Crystal record: Na6CrNi5O12 (P-1)

The starting structure is that of Li2VCrO4 (P-1), with V replaced by Ni, Li replaced by Na, and the Cr on one of its sites replaced by Ni.

Method
VASP relaxed the atoms and the lattice in PBE+U, with PBE PAW potentials (O, Na_pv, Cr_pv, Ni_pv), a 520 eV cutoff, Gaussian smearing of 0.05 eV, U = 3.7 eV on Cr d, U = 6.2 eV on Ni d and 4×4×3 k-points along the computed cell's own vectors. r2SCAN was run once at that geometry, with no U, from the same starting spins. Its potential for Cr has the 3p shell in the core. The spins are collinear and spin–orbit coupling is left out, so no moment has an orbital part. An atom's moment is the part within a sphere round it, so the atoms' moments needn't add up to the cell's. In a test, such moments on V to Ni lay typically 0.2 to 0.4 μB from measured ordered moments. In a test, a search of spin orders like the one below ended with antiparallel spins for three in four known antiferromagnets, and with parallel ones for seven in eight ferromagnets.

Computing times, on virtual CPUs of a shared Intel Xeon server
Method | k-points | Work | Runs | Total CPU time
PBE+U (VASP) | 4×4×3 | 1 cell of 24 atoms, relaxed | 18 | 45 h
r2SCAN (VASP) | 4×4×3 | 1 cell of 24 atoms, fixed geometry | 1 | 2 h
A total includes any relaxation, mostly from another method's geometry, and further runs for band edges, spin states, other properties or references, whose cells and meshes can differ.

The PBE+U formation energy is against the pure elements, each relaxed by the same method but with no U on Cr or Ni. It includes the fitted corrections of Wang et al. (2021) that the Materials Project uses: −0.687 eV for each O, −1.999 eV for each Cr and −2.541 eV for each Ni. In a test on known compounds, such values lay typically 0.05 eV per atom from measured enthalpies, and over 0.18 in one case of ten. It doesn't show whether the crystal is stable against other compounds.

Results
Net spin moment of the 24-atom cell: PBE+U gives 8.00 μB, r2SCAN gives 8.00 μB
Formation energy: PBE+U gives −1.504 eV/atom
Volume: PBE+U gives 10.33 Å³ per atom

In PBE+U the state given has parallel spins, and a gap at the computed k-points. Its spins started with sizes of 4 μB on Cr and 1 μB on Ni. The crystal was first relaxed from a start with parallel spins, and two other patterns of signs were then tried at that geometry. The first state is the one given. The nearest other had antiparallel spins that don't cancel, with a net moment of 4.00 μB for this cell, and lay 23 meV per atom of Cr or Ni above it. An order that wasn't tried may lie lower. The relaxation kept the symmetry of the atoms and their starting spins. Any distortions of under 0.02 Å were then averaged out.

Structure
The crystal is triclinic (P-1). Its 24-atom cell in JSON:
{"lattice_angstrom": [[5.5376, 0.1681, 0.1037], [-1.6572, 5.8368, -0.1073], [-0.8736, -2.0464, 7.6158]], "species": ["O", "O", "O", "O", "O", "O", "O", "O", "O", "O", "O", "O", "Na", "Na", "Na", "Na", "Na", "Na", "Cr", "Ni", "Ni", "Ni", "Ni", "Ni"], "fractional": [[0.8049, 0.5437, 0.4257], [0.8038, 0.2148, 0.0939], [0.1951, 0.4563, 0.5743], [0.7996, 0.3678, 0.7547], [0.1921, 0.252, 0.9072], [0.8054, 0.0459, 0.4269], [0.2056, 0.1356, 0.2422], [0.8079, 0.748, 0.0928], [0.1962, 0.7852, 0.9061], [0.7944, 0.8644, 0.7578], [0.1946, 0.9541, 0.5731], [0.2004, 0.6322, 0.2453], [0.4929, 0.5706, 0.8329], [0.5071, 0.4294, 0.1671], [0.5005, 0.2506, 0.5], [0.5021, 0.0738, 0.8283], [0.4979, 0.9262, 0.1717], [0.4995, 0.7494, 0.5], [0.0, 0.0, 0.0], [0.0, 0.5, 0.0], [0.0039, 0.339, 0.3345], [0.9961, 0.661, 0.6655], [0.9972, 0.16, 0.6652], [0.0028, 0.84, 0.3348]]}

Spin moments in μB, in the same order of atoms:
PBE+U: −0.10 −0.08 −0.10 −0.06 −0.09 −0.10 −0.04 −0.09 −0.08 −0.04 −0.10 −0.06 0.00 0.00 0.00 0.00 0.00 0.00 2.38 1.70 1.23 1.23 1.27 1.27
r2SCAN: 0.05 0.01 0.05 0.04 −0.01 0.04 0.05 −0.01 0.01 0.05 0.04 0.04 0.00 0.00 0.00 0.00 0.00 0.00 2.50 1.40 0.86 0.86 0.94 0.94